Relaxed structures: CdSiAs2

The amount of Ga in CdSiAs2 was varied, by putting it in place of one Cd atom in cells of 40 and 16 atoms. In each cell the atoms and the lattice relaxed.

CdSiAs2 (I-42d), relaxed in LDA (CP2K):
{"group": "I-42d", "cell": {"a": 5.829, "c": 10.935}, "sites": [["As", "8d", 0.2138, 0.25, 0.625], ["Cd", "4a", 0, 0, 0], ["Si", "4b", 0, 0, 0.5]]}

Ga substituting for Cd in CdSiAs2 (I-42d), 10% Ga, relaxed in r2SCAN (our DFT code):
{"group": "I-4", "cell": {"a": 13.195, "c": 10.987}, "sites": [["As", "8g", 0.0348, 0.1424, 0.376], ["As", "8g", 0.0421, 0.666, 0.1249], ["As", "8g", 0.0607, 0.6335, 0.6261], ["As", "8g", 0.0639, 0.1516, 0.8798], ["As", "8g", 0.2338, 0.7442, 0.3732], ["Cd", "2c", 0, 0.5, 0.25], ["Cd", "8g", 0.0983, 0.3011, 0.5017], ["Cd", "8g", 0.0998, 0.8007, 0.7506], ["Ga", "2a", 0, 0, 0], ["Si", "2b", 0, 0, 0.5], ["Si", "2d", 0, 0.5, 0.75], ["Si", "8g", 0.0978, 0.8007, 0.2492], ["Si", "8g", 0.1006, 0.2981, 0.0025]]}

Ga substituting for Cd in CdSiAs2 (I-42d), 10% Ga, relaxed in PBEsol (our DFT code):
{"group": "I-4", "cell": {"a": 13.105, "c": 11.01}, "sites": [["As", "8g", 0.0362, 0.1431, 0.376], ["As", "8g", 0.0426, 0.6645, 0.1247], ["As", "8g", 0.0605, 0.6349, 0.6264], ["As", "8g", 0.0628, 0.1513, 0.8797], ["As", "8g", 0.2352, 0.7454, 0.3731], ["Cd", "2c", 0, 0.5, 0.25], ["Cd", "8g", 0.0977, 0.3013, 0.5018], ["Cd", "8g", 0.0998, 0.8009, 0.7511], ["Ga", "2a", 0, 0, 0], ["Si", "2b", 0, 0, 0.5], ["Si", "2d", 0, 0.5, 0.75], ["Si", "8g", 0.0975, 0.8005, 0.249], ["Si", "8g", 0.101, 0.298, 0.0028]]}

Ga substituting for Cd in CdSiAs2 (I-42d), 10% Ga, relaxed in LDA (CP2K):
{"group": "I-4", "cell": {"a": 13.001, "c": 10.98}, "sites": [["As", "8g", 0.0365, 0.1433, 0.376], ["As", "8g", 0.0429, 0.6641, 0.1247], ["As", "8g", 0.0601, 0.6353, 0.6264], ["As", "8g", 0.0624, 0.1511, 0.8798], ["As", "8g", 0.2356, 0.7455, 0.3731], ["Cd", "2c", 0, 0.5, 0.25], ["Cd", "8g", 0.0978, 0.3012, 0.5017], ["Cd", "8g", 0.0997, 0.801, 0.751], ["Ga", "2a", 0, 0, 0], ["Si", "2b", 0, 0, 0.5], ["Si", "2d", 0, 0.5, 0.75], ["Si", "8g", 0.0976, 0.8006, 0.249], ["Si", "8g", 0.1009, 0.2981, 0.0028]]}

Ga substituting for Cd in CdSiAs2 (I-42d), 25% Ga, relaxed in r2SCAN (our DFT code):
16
Lattice="-2.9484 2.952 -5.4134 -2.9484 2.952 5.4134 5.9234 5.9306 0" pbc="T T T"
Si 0.007 2.959 -2.703
Cd -2.942 5.911 -2.678
As 1.548 7.562 -1.43
As -1.48 4.189 -1.319
Si 2.972 3.018 -0.001
Cd 0.024 5.931 -0.005
Si 2.965 8.83 -0.001
As -4.246 4.362 1.393
As 1.713 4.446 1.369
As 4.224 7.402 1.369
As -1.637 7.46 1.393
Si 2.968 5.924 2.7
Ga 0.02 8.876 2.667
As 1.44 7.238 3.983
As -1.455 4.68 4.094
Cd 2.964 8.869 5.409

Ga substituting for Cd in CdSiAs2 (I-42d), 25% Ga, relaxed in PBEsol (our DFT code):
16
Lattice="-2.9356 2.9384 -5.4377 -2.9356 2.9384 5.4377 5.8675 5.873 0" pbc="T T T"
Si -0.001 2.937 -2.701
Cd -2.937 5.876 -2.694
As 1.506 7.491 -1.436
As -1.481 4.187 -1.328
Si 2.944 2.988 -0.003
Cd 0.011 5.886 0.002
Cd 5.855 5.862 0.002
Si 2.921 8.76 -0.003
As -4.243 4.347 1.39
As 1.67 4.406 1.37
As 4.196 7.342 1.37
As -1.63 7.405 1.39
Si 2.933 5.874 2.705
Ga -0.003 8.812 2.7
As 1.424 7.196 4.002
As -1.456 4.626 4.11

Ga substituting for Cd in CdSiAs2 (I-42d), 25% Ga, relaxed in LDA (CP2K):
16
Lattice="-2.9131 2.9158 -5.4233 -2.9131 2.9158 5.4233 5.8207 5.8261 0" pbc="T T T"
Cd 2.893 8.728 -5.421
Si -0.001 2.914 -2.692
Cd -2.914 5.83 -2.687
As 1.496 7.426 -1.435
As -1.47 4.162 -1.323
Si 2.921 2.964 -0.003
Cd 0.012 5.843 0.002
Si 2.897 8.691 -0.003
As -4.217 4.312 1.387
As 1.651 4.372 1.366
As -1.612 7.349 1.387
As 4.167 7.283 1.366
Si 2.909 5.827 2.699
Ga -0.004 8.743 2.692
As 1.409 7.144 3.989
As -1.446 4.583 4.1
